Cr2SnSi3 (C2)

Cr2SnSi3 was derived from CrSi2 (Fddd) by replacing 25% of the Si by Sn in an ordered pattern.

Structure relaxed by PBEsol in the program GPAW. Also run on that structure: the hybrid HSE06 (VASP). Relaxed separately: the machine-learned potential PET-OMat-S and r2SCAN (VASP).

Computing times, on virtual CPUs of a shared Intel Xeon server
Method | k-points | One run
PBEsol (GPAW) | 10×10×10 | 3.4 min on 8 CPUs
r2SCAN (VASP) | 10×10×10 | not given
TASK (VASP) | 10×10×10 | not given
r2SCAN0 (VASP) | 4×4×4 | not given
HSE06 (VASP) | 6×6×6 | not given
PET-OMat-S | n/a | under 1 s on 1 CPU
PBEsol+DMFT (w2dynamics) | 10×10×8 | not given
One run is the wall time to compute the 6-atom cell from scratch, at fixed geometry with those k-points, plus any analysis of its bands, orbitals and charges, which differs between methods. Semilocal runs correct the energies, forces and stresses of r2SCAN0 (VASP) for a coarse k-mesh, and a single run's time leaves them out. DMFT's k-points and times are for primitive cells, which can have fewer atoms, and one run covers its bands and all the iterations of its loop.

The properties listed below are for a state with no moment on Cr.

The crystal is monoclinic (C2). Its primitive cell in extended XYZ format, in Å:
6
Lattice="4.0384 -0.0192 -4.3332 0 2.2741 -4.3232 4.0384 2.2933 0.01" pbc="T T T"
Sn 0.645 1.137 -2.162
Si 1.468 2.274 -4.323
Si 3.342 1.137 -2.162
Si 6.76 2.274 -4.323
Cr 6.042 3.411 -6.485
Cr 3.954 2.274 -4.323

Property | Method and value
Band gap (eV) | PBEsol gives 0.11, HSE06 gives 0.42, r2SCAN gives 0.18
Formation energy (eV/atom) | PET-OMat-S gives 0.094, r2SCAN gives 0.235
Volume per atom (Å³) | PBEsol gives 13.38, PET-OMat-S gives 13.74, r2SCAN gives 13.44
Bulk modulus (GPa) | PET-OMat-S gives 159

Dynamical mean-field theory (PBEsol+DMFT in w2dynamics; U = 4.5 eV and J = 0.7 eV on Cr d) describes the paramagnet at 600 K. Such results depend on U and J. The paramagnet is a semimetal, or has a gap too narrow to survive at this temperature. It has no large unscreened d moment.

At 0 K, PET-OMat-S finds it unstable, with imaginary vibration in a supercell of 48 atoms (down to 35i cm⁻¹).